Pd2Si (I4/mmm)

This crystal was built from Pt2Si (I4/mmm) by replacing Pt by Pd.

We optimised the atoms and lattice with plane-wave PBE in VASP, keeping the symmetry. For comparison we relaxed it with r2SCAN (our DFT code) and LDA (our DFT code).

Computing times, on virtual CPUs of a shared Intel Xeon (Granite Rapids) server
Method | k-points | One run
PBE (VASP) | 12×12×12 | not given
LDA (our DFT code) | 12×12×12 | 14 s on 1 CPU
r2SCAN (our DFT code) | 12×12×12 | 36 s on 1 CPU
One run is the wall time to compute the 3-atom cell from scratch, at fixed geometry with those k-points, plus any analysis of its bands, orbitals and charges, which differs between methods.

The density of states is a broadened average over interpolated bands, and can be 20% or more from the value at the Fermi level itself. The Fermi velocity is from interpolated bands, which at times puts it 10 to 20% too low.

Tetragonal, I4/mmm (No. 139), with a = 3.984 Å, c = 5.929 Å
Si 2a (0, 0, 0)
Pd 4d (0, 1/2, 1/4)

Formation energy (eV/atom): PBE gives −0.618, r2SCAN gives −0.628, LDA gives −0.679
Volume per atom (Å³): PBE gives 15.68, r2SCAN gives 15.32, LDA gives 14.72
Bulk modulus (GPa): PBE gives 159
Density of states at E_F (states/eV per atom): PBE gives 0.43, r2SCAN gives 0.41, LDA gives 0.36
Shear modulus (GPa): PBE gives 41
Debye temperature from elasticity (K): PBE gives 294
Highest phonon at Γ (cm⁻¹): PBE gives 311, LDA gives 340
Mean Fermi velocity (10⁵ m/s): PBE gives 7.1, r2SCAN gives 7.5, LDA gives 7.9

It has no band gap in PBE.

At 0 K, PBE finds no imaginary vibration at the zone centre. The machine-learned potential MACE-MPA-0 relaxes the crystal into a higher symmetry, or very nearly so.